Hexagonal ScAu5 from first principles

The starting structure is a calculated one from the Alexandria database (agm003196100).

Structure relaxed by r2SCAN in our DFT code. Relaxed separately: the hybrid HSE06 (our DFT code).

Computing times, on virtual CPUs of a shared AMD EPYC server
Method | k-points | One run
r2SCAN (our DFT code) | 9×9×8 | 68 s on 1 CPU
revTPSS (VASP) | 9×9×8 | not given
OFR2 (VASP) | 9×9×8 | not given
HSE06 (our DFT code) | 7×7×7 | 59 s on 6 CPUs
HISS (our DFT code) | 7×7×7 | 68 s on 6 CPUs
One run is the wall time to compute the 6-atom cell from scratch, at fixed geometry with those k-points, plus any analysis of its bands, orbitals and charges, which differs between methods.

The plasma energy is the unscreened one, from the bands' slopes on the Fermi surface, which was sampled on a fine grid of its own, and not on the k-mesh. It is not the plasmon's energy, which is shifted by transitions between bands. Among metals that have been measured, Drude fits to optical data mostly come within 10% of such values for simple and noble metals. They are up to about 40% lower for transition metals and their compounds, and lower still for strongly correlated ones. The mean over directions is a root mean square. Spin-orbit coupling can matter with Au: in tests on metals with 5d elements, it lowered the plasma energy by 5% typically and 17% at most. The resistivity is only the part that phonons cause in a perfect, ordered crystal, by the Boltzmann equation with harmonic phonons and no thermal expansion. In tests, half of 74 compounds measured 1.1 to 2 times r2SCAN's value, or 1.2 to 2.1 times PBEsol's, in part from their defects. A quarter measured more, carbides often several times as much, and a few about a third less than was computed. Spin-orbit coupling is left out, and can matter with Au: in tests with Ta, W, Re, Ir and Pt, leaving it out put the resistivity 4 to 36% low. The mean over directions is the inverse of the mean conductivity, and is near a polycrystal's value. HSE06 tends to make a metal's bands too wide and its moments too large, so a GGA is often nearer to measurement.

Property | Method and value
Formation energy (eV/atom) | r2SCAN gives −0.423, HSE06 gives −0.405
Volume per atom (Å³) | r2SCAN gives 17.88, HSE06 gives 17.93
Resistivity from phonons at 300 K (mean over directions), in μΩ cm | r2SCAN gives 22.5
Drude plasma energy (mean over directions), in eV | r2SCAN gives 5.47

It has no band gap in r2SCAN. It has none in HSE06 or HISS either.

At 0 K, r2SCAN finds no imaginary vibration in a supercell of 72 atoms.

The crystal is hexagonal (P-62m). Its primitive cell in extended XYZ format, in Å:
6
Lattice="5.037 0 0 -2.5185 4.3622 0 0 0 4.8832" pbc="T T T"
Sc 0 0 0
Au 0 2.908 0
Au 2.519 1.454 0
Au 1.648 0 2.442
Au 1.694 2.935 2.442
Au -0.824 1.428 2.442